Orthorhombic FeIrSe3 from first principles

This crystal was built from FeCoSe3 (Cmc21) by replacing Co by Ir.

Method
We optimised the atoms and lattice with plane-wave PBEsol in GPAW, keeping the symmetry. For comparison we relaxed it with the machine-learned potential SevenNet-l3i5.

Computing times, on virtual CPUs of a shared Intel Xeon server
Method | k-points | One run
PBEsol (GPAW) | 9×6×9 | 3.2 min on 8 CPUs
r2SCAN (VASP) | 9×6×9 | not given
HSE06 (VASP) | 5×4×5 | not given
SevenNet-l3i5 | n/a | under 1 s on 1 CPU
PBEsol+DMFT (w2dynamics) | 10×8×10 | not given
One run is the wall time to compute the 10-atom cell from scratch, at fixed geometry with those k-points, plus any analysis of its bands, orbitals and charges, which differs between methods. DMFT's k-points and times are for primitive cells, which can have fewer atoms, and one run covers its bands and all the iterations of its loop.

The properties listed below are for a state with no moment on Fe. The density of states is a broadened average over interpolated bands, and can be 20% or more from the value at the Fermi level itself.

Properties
Property | Method and value
Formation energy (eV/atom) | PBEsol gives −0.241, SevenNet-l3i5 gives −0.197
Volume per atom (Å³) | PBEsol gives 16.72, SevenNet-l3i5 gives 17.42
Bulk modulus (GPa) | SevenNet-l3i5 gives 127
Density of states at E_F (states/eV per atom) | PBEsol gives 0.42

It has no band gap in PBEsol, and the states at the Fermi level are mainly Fe d and Ir d. Dynamical mean-field theory (PBEsol+DMFT in w2dynamics; U = 6.6 eV and J = 0.82 eV on Fe d; a static U of 3 eV on Se p) describes the paramagnet at 600 K. Such results depend on U and J, and some true Mott insulators stay metals. The paramagnet is a Fermi liquid. It has a mass enhancement of 1.2 and no large unscreened d moment.

Stability
At 0 K, SevenNet-l3i5 finds a vibration that is very soft or unstable.

Structure
The crystal is orthorhombic (Cmc21). Its primitive cell in JSON:
{"lattice_angstrom": [[3.5463, 0.0, 0.0], [0.0, 0.0, 4.9574], [1.7731, -9.5135, 0.0]], "species": ["Fe", "Fe", "Ir", "Ir", "Se", "Se", "Se", "Se", "Se", "Se"], "fractional": [[0.3237, 0.506, 0.3527], [0.6763, 0.006, 0.6473], [0.025, 0.5016, 0.95], [0.975, 0.0016, 0.05], [0.1366, 0.7326, 0.7267], [0.8634, 0.2326, 0.2733], [0.2145, 0.2876, 0.5711], [0.7855, 0.7876, 0.4289], [0.438, 0.6906, 0.1239], [0.562, 0.1906, 0.8761]]}